Relaxed structures: Li3NpO4

In Li3NpO4, one Li atom in 12 (site 1 of 3) was replaced by Mg, Ca or Ag. All runs used one cell of 32 atoms, in which the atoms and the lattice relaxed.

Li3NpO4 (Fmmm), spin-polarized, relaxed in LDA+U (doubtful: the run may have ended in a false, metastable or unconverged electronic or spin state):
{"group": "Fmmm", "cell": {"a": 6.241, "b": 8.095, "c": 12.691}, "sites": [["Li", "8e", 0.25, 0.25, 0], ["Li", "8f", 0.25, 0.25, 0.25], ["Li", "8i", 0, 0, 0.3919], ["Np", "8i", 0, 0, 0.1313], ["O", "8d", 0.25, 0, 0.25], ["O", "8g", 0.2394, 0, 0], ["O", "16m", 0, 0.2445, 0.1269]]}

Li3NpO4 (Fmmm), spin-polarized, relaxed in HSE06 (doubtful: the run may have ended in a false, metastable or unconverged electronic or spin state):
{"group": "Fmmm", "cell": {"a": 6.32, "b": 8.206, "c": 12.816}, "sites": [["Li", "8e", 0.25, 0.25, 0], ["Li", "8f", 0.25, 0.25, 0.25], ["Li", "8i", 0, 0, 0.3907], ["Np", "8i", 0, 0, 0.1309], ["O", "8d", 0.25, 0, 0.25], ["O", "8g", 0.2382, 0, 0], ["O", "16m", 0, 0.2376, 0.1269]]}

Mg substituting for Li (site 1 of 3) in Li3NpO4 (Fmmm), 1 in 12, spin-polarized, relaxed in PBEsol:
32
Lattice="6.3229 0 0 0 4.1079 -6.396 0 4.1079 6.396" pbc="T T T"
O 1.571 4.108 -6.369
O 4.752 4.108 -6.369
Mg 3.161 4.108 -4.957
Np 0 4.108 -4.712
O 1.711 4.108 -3.336
O 4.612 4.108 -3.336
Np 3.161 4.108 -1.665
O 0 2 -1.617
O 3.161 2.134 -1.638
O 3.161 6.082 -1.638
O 0 6.216 -1.617
Li 0 4.108 -1.19
Li 1.567 2.07 -0.005
Li 4.756 2.07 -0.005
O 1.644 4.108 0.011
O 4.679 4.108 0.011
Li 1.567 6.146 -0.005
Li 4.756 6.146 -0.005
Li 0 4.108 1.499
O 0 1.979 1.627
O 3.161 2.082 1.578
O 3.161 6.134 1.578
O 0 6.237 1.627
Np 3.161 4.108 1.671
Li 1.578 2.061 3.204
Li 4.745 2.061 3.204
O 1.587 4.108 3.205
O 4.736 4.108 3.205
Li 1.578 6.154 3.204
Li 4.745 6.154 3.204
Np 0 4.108 4.735
Li 3.161 4.108 4.898

Mg substituting for Li (site 1 of 3) in Li3NpO4 (Fmmm), 1 in 12, spin-polarized, relaxed in LDA+U:
32
Lattice="6.3059 0 0 0 4.0536 -6.4047 0 4.0536 6.4047" pbc="T T T"
O 1.537 4.054 -6.36
O 4.768 4.054 -6.36
Mg 3.153 4.054 -4.964
Np 0 4.054 -4.703
O 1.699 4.054 -3.321
O 4.607 4.054 -3.321
Li 1.581 2.029 -3.207
Li 4.725 2.029 -3.207
O 0 1.971 -1.652
Np 3.153 4.054 -1.658
O 0 6.136 -1.652
O 3.153 2.088 -1.643
O 3.153 6.02 -1.643
Li 0 4.054 -1.162
Li 1.638 2.029 0.032
Li 4.668 2.029 0.032
O 1.605 4.054 -0.037
O 4.701 4.054 -0.037
Li 1.638 6.078 0.032
Li 4.668 6.078 0.032
Li 0 4.054 1.424
O 3.153 1.973 1.526
O 3.153 6.134 1.526
O 0 1.958 1.665
Np 3.153 4.054 1.691
O 0 6.149 1.665
Li 1.581 2.024 3.198
Li 4.725 2.024 3.198
O 1.569 4.054 3.249
O 4.737 4.054 3.249
Np 0 4.054 4.728
Li 3.153 4.054 4.871

Mg substituting for Li (site 1 of 3) in Li3NpO4 (Fmmm), 1 in 12, spin-polarized, relaxed in r2SCAN:
32
Lattice="6.3807 0 0 0 4.0912 -6.4758 0 4.0912 6.4758" pbc="T T T"
O 1.62 4.091 -6.442
O 4.761 4.091 -6.442
Mg 3.19 4.091 -5.024
Np 0 4.091 -4.782
O 1.756 4.091 -3.415
O 4.625 4.091 -3.415
O 3.19 2.138 -1.7
Np 3.19 4.091 -1.722
O 3.19 6.045 -1.7
O 0 2.024 -1.63
O 0 6.158 -1.63
Li 0 4.091 -1.136
Li 1.541 2.073 0.021
Li 4.84 2.073 0.021
O 1.697 4.091 0.007
O 4.684 4.091 0.007
Li 1.541 6.11 0.021
Li 4.84 6.11 0.021
O 0 1.992 1.63
O 3.19 2.086 1.597
Li 0 4.091 1.637
O 3.19 6.096 1.597
O 0 6.19 1.63
Np 3.19 4.091 1.691
Li 1.563 2.062 3.225
Li 4.817 2.062 3.225
O 1.577 4.091 3.201
O 4.803 4.091 3.201
Li 1.563 6.121 3.225
Li 4.817 6.121 3.225
Np 0 4.091 4.807
Li 3.19 4.091 5.048

Mg substituting for Li (site 1 of 3) in Li3NpO4 (Fmmm), 1 in 12, spin-polarized, relaxed in HSE06:
32
Lattice="6.398 0 0 0 4.0905 -6.5062 0 4.0905 6.5062" pbc="T T T"
O 1.561 4.091 -6.453
O 4.837 4.091 -6.453
Mg 3.199 4.091 -5.019
Np 0 4.091 -4.787
O 1.725 4.091 -3.39
O 4.673 4.091 -3.39
O 0 1.927 -1.674
O 3.199 2.139 -1.692
Np 3.199 4.091 -1.709
O 3.199 6.042 -1.692
O 0 6.254 -1.674
Li 0 4.091 -1.083
O 1.675 4.091 -0.065
O 4.723 4.091 -0.065
Li 1.685 2.042 0.041
Li 4.713 2.042 0.041
Li 1.685 6.139 0.041
Li 4.713 6.139 0.041
O 3.199 2.016 1.55
O 3.199 6.165 1.55
O 0 1.927 1.686
Li 0 4.091 1.667
Np 3.199 4.091 1.703
O 0 6.254 1.686
Li 1.62 2.04 3.217
Li 4.778 2.04 3.217
O 1.538 4.091 3.226
O 4.86 4.091 3.226
Li 1.62 6.141 3.217
Li 4.778 6.141 3.217
Np 0 4.091 4.795
Li 3.199 4.091 5.024

Ca substituting for Li (site 1 of 3) in Li3NpO4 (Fmmm), 1 in 12, spin-polarized, relaxed in PBEsol:
32
Lattice="6.4307 0 0 0 4.1738 -6.4303 0 4.1738 6.4303" pbc="T T T"
Ca 3.215 4.174 -5.044
Np 0 4.174 -4.711
Li 1.61 2.076 -3.166
Li 4.821 2.076 -3.166
O 1.665 4.174 -3.239
O 4.766 4.174 -3.239
Li 1.61 6.271 -3.166
Li 4.821 6.271 -3.166
O 0 2.021 -1.621
O 3.215 2.192 -1.587
Np 3.215 4.174 -1.625
O 3.215 6.156 -1.587
O 0 6.326 -1.621
Li 0 4.174 -1.407
Li 1.456 2.157 -0.079
Li 4.975 2.157 -0.079
Li 1.456 6.19 -0.079
Li 4.975 6.19 -0.079
O 1.657 4.174 0.02
O 4.774 4.174 0.02
Li 0 4.174 1.374
O 0 1.995 1.635
O 0 6.352 1.635
O 3.215 2.204 1.711
Np 3.215 4.174 1.702
O 3.215 6.144 1.711
O 1.666 4.174 3.277
O 4.765 4.174 3.277
Np 0 4.174 4.726
Li 3.215 4.174 4.756
O 1.462 4.174 6.408
O 4.969 4.174 6.408

Ca substituting for Li (site 1 of 3) in Li3NpO4 (Fmmm), 1 in 12, spin-polarized, relaxed in r2SCAN:
32
Lattice="6.5073 0 0 0 4.1569 -6.5086 0 4.1569 6.5086" pbc="T T T"
Ca 3.254 4.157 -5.122
Np 0 4.157 -4.77
O 1.701 4.157 -3.289
O 4.806 4.157 -3.289
Li 1.615 2.059 -3.223
Li 4.892 2.059 -3.223
Np 3.254 4.157 -1.665
O 0 2.041 -1.627
O 3.254 2.204 -1.636
O 3.254 6.11 -1.636
O 0 6.273 -1.627
Li 0 4.157 -1.44
Li 1.41 2.163 -0.055
Li 5.097 2.163 -0.055
Li 1.41 6.151 -0.055
Li 5.097 6.151 -0.055
O 1.707 4.157 0.033
O 4.8 4.157 0.033
Li 0 4.157 1.414
O 0 2.018 1.636
O 0 6.295 1.636
Np 3.254 4.157 1.735
O 3.254 2.2 1.76
O 3.254 6.114 1.76
Li 1.615 2.098 3.286
Li 4.892 2.098 3.286
O 1.696 4.157 3.319
O 4.811 4.157 3.319
Np 0 4.157 4.791
Li 3.254 4.157 4.817
O 1.495 4.157 6.48
O 5.012 4.157 6.48

Ag substituting for Li (site 1 of 3) in Li3NpO4 (Fmmm), 1 in 12, spin-polarized, relaxed in PBEsol:
32
Lattice="6.3209 0 0 0 4.2023 -6.4277 0 4.2023 6.4277" pbc="T T T"
Ag 3.16 4.202 -4.951
Np 0 4.202 -4.741
Li 1.562 2.107 -3.167
Li 4.758 2.107 -3.167
Li 1.562 6.298 -3.167
Li 4.758 6.298 -3.167
O 1.463 4.202 -3.063
O 4.858 4.202 -3.063
Np 3.16 4.202 -1.662
O 0 1.988 -1.64
O 3.16 2.22 -1.605
Li 0 4.202 -1.565
O 3.16 6.185 -1.605
O 0 6.417 -1.64
Li 1.523 2.126 -0.073
Li 4.798 2.126 -0.073
Li 1.523 6.279 -0.073
Li 4.798 6.279 -0.073
O 1.657 4.202 0.025
O 4.664 4.202 0.025
Li 0 4.202 1.314
O 0 1.974 1.626
O 0 6.43 1.626
O 3.16 2.241 1.696
Np 3.16 4.202 1.7
O 3.16 6.164 1.696
O 1.604 4.202 3.238
O 4.717 4.202 3.238
Np 0 4.202 4.703
Li 3.16 4.202 4.946
O 1.43 4.202 6.332
O 4.891 4.202 6.332

Ag substituting for Li (site 1 of 3) in Li3NpO4 (Fmmm), 1 in 12, spin-polarized, relaxed in LDA+U:
32
Lattice="6.315 0 0 0 4.0757 -6.492 0 4.0757 6.492" pbc="T T T"
Ag 3.157 4.076 -5.11
Np 0 4.076 -4.766
Li 1.578 2.042 -3.199
Li 4.737 2.042 -3.199
Li 1.578 6.109 -3.199
Li 4.737 6.109 -3.199
O 1.46 4.076 -3.093
O 4.854 4.076 -3.093
Li 0 4.076 -1.664
Np 3.157 4.076 -1.681
O 0 1.99 -1.632
O 3.157 2.114 -1.608
O 3.157 6.038 -1.608
O 0 6.162 -1.632
Li 1.481 2.071 -0.12
Li 4.834 2.071 -0.12
Li 1.481 6.08 -0.12
Li 4.834 6.08 -0.12
O 1.678 4.076 0.03
O 4.637 4.076 0.03
Li 0 4.076 1.191
O 0 1.965 1.665
O 0 6.187 1.665
O 3.157 2.131 1.813
Np 3.157 4.076 1.762
O 3.157 6.021 1.813
O 1.649 4.076 3.337
O 4.666 4.076 3.337
Np 0 4.076 4.75
Li 3.157 4.076 4.909
O 1.393 4.076 6.429
O 4.922 4.076 6.429

Ag substituting for Li (site 1 of 3) in Li3NpO4 (Fmmm), 1 in 12, spin-polarized, relaxed in r2SCAN:
32
Lattice="6.3727 0 0 0 4.186 -6.541 0 4.186 6.541" pbc="T T T"
Ag 3.186 4.186 -5.076
Np 0 4.186 -4.813
Li 1.588 2.098 -3.177
Li 4.784 2.098 -3.177
Li 1.588 6.274 -3.177
Li 4.784 6.274 -3.177
O 1.482 4.186 -3.116
O 4.891 4.186 -3.116
O 0 2.006 -1.66
Li 0 4.186 -1.667
Np 3.186 4.186 -1.673
O 0 6.366 -1.66
O 3.186 2.198 -1.607
O 3.186 6.174 -1.607
Li 1.526 2.115 -0.154
Li 4.847 2.115 -0.154
Li 1.526 6.257 -0.154
Li 4.847 6.257 -0.154
O 1.679 4.186 0.019
O 4.693 4.186 0.019
Li 0 4.186 1.195
O 0 1.96 1.672
O 0 6.412 1.672
O 3.186 2.244 1.798
Np 3.186 4.186 1.769
O 3.186 6.128 1.798
O 1.661 4.186 3.357
O 4.712 4.186 3.357
Np 0 4.186 4.79
Li 3.186 4.186 4.971
O 1.424 4.186 6.45
O 4.949 4.186 6.45

Ag substituting for Li (site 1 of 3) in Li3NpO4 (Fmmm), 1 in 12, spin-polarized, relaxed in HSE06:
32
Lattice="6.396 0 0 0 4.1649 -6.5754 0 4.1649 6.5754" pbc="T T T"
Ag 3.198 4.165 -5.15
Np 0 4.165 -4.833
Li 1.601 2.091 -3.182
Li 4.795 2.091 -3.182
Li 1.601 6.239 -3.182
Li 4.795 6.239 -3.182
O 1.5 4.165 -3.124
O 4.896 4.165 -3.124
O 0 1.982 -1.664
Li 0 4.165 -1.731
Np 3.198 4.165 -1.667
O 0 6.348 -1.664
O 3.198 2.215 -1.603
O 3.198 6.115 -1.603
Li 1.521 2.104 -0.179
Li 4.875 2.104 -0.179
Li 1.521 6.226 -0.179
Li 4.875 6.226 -0.179
O 1.69 4.165 0.015
O 4.706 4.165 0.015
Li 0 4.165 1.093
O 0 1.924 1.687
O 0 6.405 1.687
Np 3.198 4.165 1.807
O 3.198 2.26 1.852
O 3.198 6.07 1.852
O 1.681 4.165 3.422
O 4.715 4.165 3.422
Np 0 4.165 4.824
Li 3.198 4.165 4.946
O 1.413 4.165 6.492
O 4.983 4.165 6.492
